Crystal record: CoNiCu2 (Pmm2)

The starting structure is that of NiCu (P-6m2), with half of the Ni replaced by Co in one ordered arrangement.

We optimised the atoms and lattice with plane-wave PBE in GPAW, keeping the symmetry. We then ran r2SCAN (VASP) on the result. For comparison we relaxed it with the machine-learned potential PET-OMat-S.

Computing times, on virtual CPUs of a shared server
Method | k-points | One run
PBE (GPAW) | 15×9×9 | 2.7 min on 8 CPUs
r2SCAN (VASP) | 15×9×9 | not given
PET-OMat-S | n/a | under 1 s on 1 CPU
One run is the wall time to compute the 4-atom cell from scratch, at fixed geometry with those k-points, plus any analysis of its bands, orbitals and charges, which differs between methods.

The Fermi velocity is from interpolated bands, which at times puts it 10 to 20% too low. The density of states is a broadened average over interpolated bands, and can be 20% or more from the value at the Fermi level itself. Bulk CoNiCu2 was computed with parallel spins. At its relaxed geometry under PBE, the lower of two antiparallel starts ends within 15 meV per magnetic atom, so the true order is left open. The k-mesh alone can make changes of about 3% in the density of states, so its trend here is hardly resolved.

data_CoNiCu2
_symmetry_space_group_name_H-M 'Pmm2'
_symmetry_Int_Tables_number 25
_cell_length_a 2.491
_cell_length_b 4.227
_cell_length_c 4.362
_cell_angle_alpha 90
_cell_angle_beta 90
_cell_angle_gamma 90
loop_
_atom_site_label
_atom_site_fract_x
_atom_site_fract_y
_atom_site_fract_z
Co1 0 0 0.8317
Ni1 0.5 0 0.3329
Cu1 0.5 0.5 0.0016
Cu2 0 0.5 0.5006

At 0 K, PET-OMat-S finds no imaginary vibration in a supercell of 64 atoms. In PBE it is unstable against its elements.

Property | PBE | PET-OMat-S | r2SCAN
Formation energy (eV/atom) | 0.105 | 0.104 | n/a
Spin moment per atom (μB) | 0.50 | n/a | 0.59
Volume per atom (Å³) | 11.48 | 11.28 | n/a
Bulk modulus (GPa) | n/a | 171 | n/a
Density of states at E_F (states/eV per atom) | 0.98 | n/a | 0.66
Mean Fermi velocity (10⁵ m/s) | 2.6 | n/a | 3.7

It has no band gap in PBE, and the states at the Fermi level are mainly Co d and Ni d.